Crystal record: In2CN2O2 (P-3m1)

In2CN2O2 was built from Y2CN2O2 (P-3m1) by replacing Y by In.

How was it computed?
VASP relaxed the cell in PBEsol, with PBE PAW potentials (C, N, O, In_d), a 520 eV cutoff, Gaussian smearing of 0.02 eV. That geometry also served for the hybrid HSE06 (VASP). A copy was also relaxed with the machine-learned potential SevenNet-l3i5.

Computing times, on virtual CPUs of a shared Intel Xeon server
Method | k-points | One run
PBEsol (VASP) | 8×8×3 | 28 s on 1 CPU
r2SCAN (VASP) | 8×8×3 | 98 s on 1 CPU
HSE06 (VASP) | 4×4×2 | 2.1 min on 4 CPUs
r2SCAN0 (VASP) | 4×4×2 | 2 min on 4 CPUs
RPA@r2SCAN (VASP) | n/a | 31 min on 8 CPUs
SevenNet-l3i5 | n/a | under 1 s on 1 CPU
One run is the wall time to compute the 7-atom cell from scratch, at fixed geometry with those k-points, plus any analysis of its bands, orbitals and charges, which differs between methods. The RPA's time for a cell covers about twenty starts of its program, on the primitive cell and several k-meshes, which count as one run.

The formation energy's elemental references include diamond-cubic C.

Where are the atoms?
The crystal is trigonal (P-3m1). Its primitive cell in fractional coordinates:
a, b, c = 3.499, 3.499, 8.241 Å; α, β, γ = 90°, 90°, 120°
C 0 0 0
N 0 0 0.1498
N 0 0 0.8502
O 0.3333 0.6667 0.6076
O 0.6667 0.3333 0.3924
In 0.3333 0.6667 0.3162
In 0.6667 0.3333 0.6838

What does the calculation predict?
Property | Method and value
Band gap (eV) | PBEsol gives 2.00, HSE06 gives 3.38
Formation energy (eV/atom) | PBEsol gives −0.734, SevenNet-l3i5 gives −0.684
Volume per atom (Å³) | PBEsol gives 12.48, SevenNet-l3i5 gives 13.03
Bulk modulus (GPa) | SevenNet-l3i5 gives 108
Harmonic-mean electron mass (m_e) | PBEsol gives 0.405
Shear modulus (GPa) | SevenNet-l3i5 gives 15

In PBEsol the gap is indirect; the valence edge is mainly N p and O p; the conduction edge is mainly In s and N s. r2SCAN in the program VASP disagrees on the bulk modulus, giving 148 GPa. r2SCAN0 typically makes a semiconductor's gap 0.7 eV too wide. The hybrid r2SCAN0 in the program VASP disagrees on the band gap, giving 4.40 eV.

What is known of its stability?
At 0 K, PBEsol finds no imaginary vibration at the zone centre. The RPA's numerical error is about 5 meV per atom in a crystal with a clear gap and 15 in one without, or at times three times that, so it doesn't resolve smaller differences. In RPA@r2SCAN (VASP), at the PBEsol geometry and so with some strain energy, this crystal's formation energy from the elements is −0.768 eV/atom.